Computed properties of Mn2Fe2In3Ga (Fmmm)

This crystal was derived from MnFeGa2 (P4/mmm) by replacing 75% of the Ga by In in an ordered pattern.

How was it computed?
Our DFT code relaxed the cell in PBEsol, with our DFT code's soft PAW datasets, plane waves to 420 eV, Gaussian smearing of 0.1 eV. That geometry also served for MS-PBEl (VASP). A copy was also relaxed with the machine-learned potential SevenNet-l3i5.

Computing times, on virtual CPUs of a shared AMD EPYC server
Method | k-points | One run
PBEsol (our DFT code) | 9×9×9 | 2.2 min on 1 CPU
MS-PBEl (VASP) | 9×9×9 | not given
SevenNet-l3i5 | n/a | under 1 s on 1 CPU
PBEsol+DMFT (w2dynamics) | 8×8×8 | not given
One run is the wall time to compute the 8-atom cell from scratch, at fixed geometry with those k-points, plus any analysis of its bands, orbitals and charges, which differs between methods. DMFT's k-points and times are for primitive cells, which can have fewer atoms, and one run covers its bands and all the iterations of its loop.

The formation energy's elemental references include antiferromagnetic fcc Mn. MS-PBEl is a meta-GGA “made simple”, meant for molecules on metals. Bulk Mn2Fe2In3Ga was computed with parallel spins. At its relaxed geometry under PBEsol, the lower of two antiparallel starts ends about 55 meV per magnetic atom lower, so the moment, gap and stability given are not the ground state's.

What does the calculation predict?
Property | PBEsol | SevenNet-l3i5 | MS-PBEl
Formation energy (eV/atom) | 0.220 | 0.205 | n/a
Spin moment per atom (μB) | 1.25 | n/a | 1.43
Volume per atom (Å³) | 15.26 | 16.13 | n/a
Bulk modulus (GPa) | 96 | 106 | n/a

It has no band gap in PBEsol, and the states at the Fermi level are mainly Fe d and Mn d. r2SCAN in our DFT code has no result, as its electronic state failed the program's own checks. Dynamical mean-field theory (PBEsol+DMFT in w2dynamics; U = 6.6 eV and J = 0.82 eV on Fe d; U = 6 eV and J = 0.76 eV on Mn d) describes the paramagnet at 600 K. Such results depend on U and J. The paramagnet is a bad metal, in which d electrons of Mn scatter too strongly to form quasiparticles, so it has no mass enhancement. It has unscreened d moments of up to 3.1 μB.

What is known of its stability?
At 0 K, PBEsol finds no imaginary vibration at the zone centre, though SevenNet-l3i5 finds it unstable, with imaginary vibration at the zone centre (down to 62i cm⁻¹). In PBEsol it is unstable against its elements.

Where are the atoms?
The crystal is orthorhombic (Fmmm). Its primitive cell in extended XYZ format, in Å:
8
Lattice="3.9448 0 3.8873 0 3.9815 3.8873 0 -3.9815 3.8873" pbc="T T T"
Mn 0 0 0
Mn 0 0 3.887
Fe 1.972 -1.991 3.887
Fe 1.972 1.991 3.887
In 0 1.991 1.944
In 0 -1.991 1.944
In 1.972 0 5.831
Ga 1.972 0 1.944